Relaxed structures: ZnSnBr6

In a sheet of ZnSnBr6, a fraction x of the Br atoms was replaced by I. Every composition used one cell of 8 atoms with 6 of these sites, and the atoms and the in-plane lattice relaxed.

A sheet of ZnSnI2Br4, relaxed in PBEsol (GPAW):
8
Lattice="6.7178 -0.0448 0 -3.3977 5.885 0 0 0 16.1148" pbc="T T F"
I 1.116 2.046 6.348
Br -2.166 3.809 6.559
Br 0.957 5.851 6.591
Sn 3.371 1.946 8.057
Zn -0.01 3.918 8.057
Br 2.148 3.788 9.524
Br -1.182 2.104 9.556
I -1.068 5.828 9.767

A sheet of ZnSnI4Br2, relaxed in PBEsol (GPAW):
8
Lattice="6.8521 0 0 -3.4261 6.045 0 0 0 16.2074" pbc="T T F"
I 1.148 2.145 6.399
I 1.067 6.014 6.453
Br -2.199 3.903 6.639
Sn 3.426 2.054 8.104
Zn 0 4.047 8.104
Br 2.199 3.903 9.568
I -1.148 2.145 9.808
I -1.067 6.014 9.755

A sheet of ZnSnI5Br, relaxed in PBEsol (GPAW):
8
Lattice="6.9732 -0.0551 0 -3.5343 6.12 0 0 0 16.2537" pbc="T T F"
I 1.185 2.189 6.425
I 0.966 6.06 6.443
Br -2.228 3.898 6.632
Sn 3.48 2.022 8.125
Zn -0.063 4.07 8.102
I -1.165 2.123 9.785
I 2.239 4.021 9.752
I -1.166 6.052 9.751

A sheet of ZnSnI6, relaxed in PBEsol (GPAW):
8
Lattice="7.0761 0 0 -3.5381 6.1281 0 0 0 16.3" pbc="T T F"
I 1.194 2.154 6.493
I -2.269 4.017 6.493
I 1.075 6.085 6.493
Sn 3.538 2.043 8.15
Zn 0 4.085 8.15
I -1.194 2.154 9.806
I 2.269 4.017 9.806
I -1.075 6.085 9.806
